Crystal record: Mn5V3 (Cmmm)

Mn5V3 was built from Mo5Cr3 (Cmmm) by replacing Cr by V, then replacing Mo by Mn.

Method
Structure relaxed by r2SCAN in the program VASP. Relaxed separately: PBEsol (GPAW) and the machine-learned potential MACE-MPA-0.

Computing times, on virtual CPUs of a shared Intel Xeon server
Method | k-points | One run
r2SCAN (VASP) | 7×7×8 | not given
PBEsol (GPAW) | 7×7×8 | 5.4 min on 8 CPUs
MACE-MPA-0 | n/a | under 1 s on 1 CPU
PBEsol+DMFT (w2dynamics) | 8×8×8 | not given
One run is the wall time to compute the 8-atom cell from scratch, at fixed geometry with those k-points, plus any analysis of its bands, orbitals and charges, which differs between methods. DMFT's k-points and times are for primitive cells, which can have fewer atoms, and one run covers its bands and all the iterations of its loop.

r2SCAN tends to overstate a metal's moments. The formation energy's elemental references include antiferromagnetic fcc Mn. The density of states is a broadened average over interpolated bands, and can be 20% or more from the value at the Fermi level itself. The spins were started parallel, and another order may lie lower.

Structure
The crystal is orthorhombic, Cmmm (No. 65), with a = 6.167 Å, b = 8.530 Å, c = 4.264 Å. Its sites are V 2b (0, 1/2, 0), 4j (0, 0.237, 1/2); Mn 2a (0, 0, 0), 4e (1/4, 1/4, 0), 4h (0.265, 0, 1/2).

Properties
Property | Method and value
Formation energy (eV/atom) | PBEsol gives −0.208, MACE-MPA-0 gives −0.220
Spin moment per atom (μB) | PBEsol gives 0.24
Volume per atom (Å³) | PBEsol gives 11.33, MACE-MPA-0 gives 11.79
Bulk modulus (GPa) | MACE-MPA-0 gives 198
Density of states at E_F (states/eV per atom) | PBEsol gives 0.93

Dynamical mean-field theory (PBEsol+DMFT in w2dynamics; U = 6 eV and J = 0.76 eV on Mn d; U = 4.9 eV and J = 0.64 eV on V d) describes the paramagnet at 600 K. Such results depend on U and J. The paramagnet is a metal whose carriers scatter off the localised d electrons of Mn, so no mass enhancement is given. It has unscreened d moments of up to 3.2 μB.

Stability
At 0 K, MACE-MPA-0 finds no imaginary vibration in a supercell of 64 atoms.